TiTa2NbRu4 (Cmmm)

The starting structure is that of TaRu (Pm-3m), with 1/4 of the Ta replaced by Ti and 1/4 of the Ta replaced by Nb in one ordered arrangement.

How was it computed?
VASP relaxed the cell in PBE, with PBE PAW potentials (Ti_sv, Nb_sv, Ru_pv, Ta_pv), a 450 eV cutoff, Gaussian smearing of 0.1 eV. A copy was also relaxed with the machine-learned potential PET-OMAD-S.

Computing times, on virtual CPUs of a shared server
Method | k-points | One run
PBE (VASP) | 8×8×9 | 2.3 min on 6 CPUs
SCAN (VASP) | 8×8×9 | 11 min on 4 CPUs
PET-OMAD-S | n/a | under 1 s on 1 CPU
One run is the wall time to compute the 8-atom cell from scratch, at fixed geometry with those k-points, plus any analysis of its bands, orbitals and charges, which differs between methods.

A machine-learned potential finds that this structure, once disturbed, distorts and gains at least 22 meV per atom. The density of states is a broadened average over interpolated bands, and can be 20% or more from the value at the Fermi level itself.

What does the calculation predict?
Formation energy (eV/atom): PBE gives −0.393, PET-OMAD-S gives −0.384
Volume per atom (Å³): PBE gives 15.64, PET-OMAD-S gives 15.13
Bulk modulus (GPa): PET-OMAD-S gives 241
Density of states at E_F (states/eV per atom): PBE gives 0.92

It has no band gap in PBE.

What is known of its stability?
At 0 K, PET-OMAD-S finds it unstable, with imaginary vibration in a supercell of 64 atoms (down to 80i cm⁻¹).

Where are the atoms?
data_TiTa2NbRu4
_symmetry_space_group_name_H-M 'Cmmm'
_symmetry_Int_Tables_number 65
_cell_length_a 6.615
_cell_length_b 8.701
_cell_length_c 4.349
_cell_angle_alpha 90
_cell_angle_beta 90
_cell_angle_gamma 90
loop_
_atom_site_label
_atom_site_fract_x
_atom_site_fract_y
_atom_site_fract_z
Ti1 0 0 0.5
Nb1 0 0.5 0.5
Ru1 0.2284 0 0
Ru2 0.25 0.25 0.5
Ta1 0 0.2621 0